Crystal record: Pb4CdTe5 (P-6m2)

This crystal was modelled from Mg4CdTe5 (P3m1) by replacing Mg by Pb.

How was it computed?
The geometry is from r2SCAN (VASP, 450 eV cutoff) under symmetry constraints. Single-point runs followed with G0W0@r2SCAN (VASP). Values from PBEsol (VASP) follow a separate relaxation.

Computing times, on virtual CPUs of a shared Intel Xeon server
Method | k-points | One run
r2SCAN (VASP) | 5×5×1 | not given
r2SCAN (GPAW) | 5×5×1 | 58 min on 8 CPUs
PBEsol (VASP) | 5×5×1 | not given
TPSS (VASP) | 5×5×1 | not given
HSE06 (VASP) | 6×6×1 | not given
HSEsol (VASP) | 3×3×1 | not given
G0W0@r2SCAN (VASP) | 3×3×1 | not given
One run is the wall time to compute the 20-atom cell from scratch, at fixed geometry with those k-points, plus any analysis of its bands, orbitals and charges, which differs between methods. HSE06 (VASP) takes its exact exchange from every second k-point along each axis.

The cell's proportions changed by 37% as it relaxed. A machine-learned potential finds that this structure, once disturbed, distorts and gains at least 71 meV per atom. The G0W0@r2SCAN k-mesh misses a band edge, which was reached by a step of 0.15 eV along the r2SCAN bands. Spin-orbit coupling is left out of the properties listed below, though the crystal holds Pb and Te.

What does the calculation predict?
Property | r2SCAN | G0W0@r2SCAN | PBEsol
Band gap (eV) | 0.26 | 0.61 | 0.07
Formation energy (eV/atom) | −0.369 | n/a | −0.218
Volume per atom (Å³) | 41.23 | n/a | 39.77

What is known of its stability?
At 0 K, the machine-learned potential PET-MAD-S 1.6 finds it unstable against strain.

Where are the atoms?
The crystal is hexagonal (P-6m2). Its primitive cell in POSCAR format:
Pb4CdTe5
1.0
5.4338 0 0
-2.7169 4.7058 0
0 0 32.2504
Pb Cd Te
8 2 10
Direct
0 0 0.0096
0 0 0.2133
0 0 0.4163
0 0 0.6115
0 0 0.8066
0.3333 0.6667 0.1115
0.3333 0.6667 0.3153
0.3333 0.6667 0.9076
0.3333 0.6667 0.5152
0.3333 0.6667 0.7077
0 0 0.1115
0 0 0.3144
0 0 0.5138
0 0 0.7091
0 0 0.9085
0.3333 0.6667 0.0094
0.3333 0.6667 0.2136
0.3333 0.6667 0.4202
0.3333 0.6667 0.6115
0.3333 0.6667 0.8027

Cd has 5 Te at 3.07 to 3.14 Å.